Relaxed structures: LaPd2Sb2

Films of LaPd2Sb2 with (100) faces were cut to different thicknesses. Each has the bulk's composition, and bare surfaces. Indices refer to the conventional cell of the ordered crystal (P4/nmm). The in-plane lattice was held at the bulk's, and all atoms relaxed.

The (100) surface of LaPd2Sb2 (P4/nmm), 4.6 Å film, relaxed in r2SCAN (VASP):
10
Lattice="4.6952 0 0 0 10.4166 0 0 0 15.3214" pbc="T T F"
Sb 2.348 5.122 6.11
Sb 0 9.011 6.272
Pd 0 6.338 6.675
La 0 2.852 6.963
Pd 2.348 10.115 6.971
Pd 0 0.302 8.35
La 2.348 7.565 8.359
Pd 2.348 4.079 8.646
Sb 2.348 1.405 9.049
Sb 0 5.294 9.212

The (100) surface of LaPd2Sb2 (P4/nmm), 7.0 Å film, relaxed in r2SCAN (VASP):
15
Lattice="4.6952 0 0 0 10.4166 0 0 0 17.6428" pbc="T T F"
Sb 2.348 5.039 6.141
Sb 0 9.057 6.406
Pd 0 6.391 6.505
La 0 2.719 6.712
Pd 2.348 10.219 6.893
Pd 0 0.056 8.821
Sb 2.348 1.538 8.821
Pd 2.348 4.215 8.821
Sb 0 5.328 8.821
La 2.348 7.845 8.821
Pd 2.348 10.219 10.749
La 0 2.719 10.93
Pd 0 6.391 11.138
Sb 0 9.057 11.236
Sb 2.348 5.039 11.501

The (100) surface of LaPd2Sb2 (P4/nmm), 7.0 Å film, relaxed in PBEsol (VASP):
15
Lattice="4.6429 0 0 0 10.3376 0 0 0 17.6428" pbc="T T F"
Sb 2.321 5.012 6.182
Sb 0 8.982 6.433
Pd 0 6.344 6.506
La 0 2.685 6.748
Pd 2.321 10.153 6.905
Pd 0 0.043 8.821
Sb 2.321 1.533 8.821
Pd 2.321 4.17 8.821
Sb 0 5.297 8.821
La 2.321 7.784 8.821
Pd 2.321 10.153 10.738
La 0 2.685 10.895
Pd 0 6.344 11.136
Sb 0 8.982 11.209
Sb 2.321 5.012 11.461

The (100) surface of LaPd2Sb2 (P4/nmm), 9.3 Å film, relaxed in r2SCAN (VASP):
20
Lattice="4.6952 0 0 0 10.4166 0 0 0 19.9642" pbc="T T F"
Sb 2.348 5.077 6.147
Sb 0 9.099 6.258
Pd 0 6.423 6.553
La 0 2.616 6.826
Pd 2.348 10.239 6.865
Pd 0 0.095 8.553
La 2.348 7.803 8.6
Pd 2.348 3.977 8.679
Sb 0 5.229 8.84
Sb 2.348 1.345 9.07
Sb 0 9.072 10.895
Sb 2.348 5.187 11.125
Pd 0 6.44 11.285
La 0 2.614 11.364
Pd 2.348 10.321 11.411
Pd 0 0.178 13.099
La 2.348 7.801 13.138
Pd 2.348 3.993 13.411
Sb 2.348 1.318 13.706
Sb 0 5.34 13.817
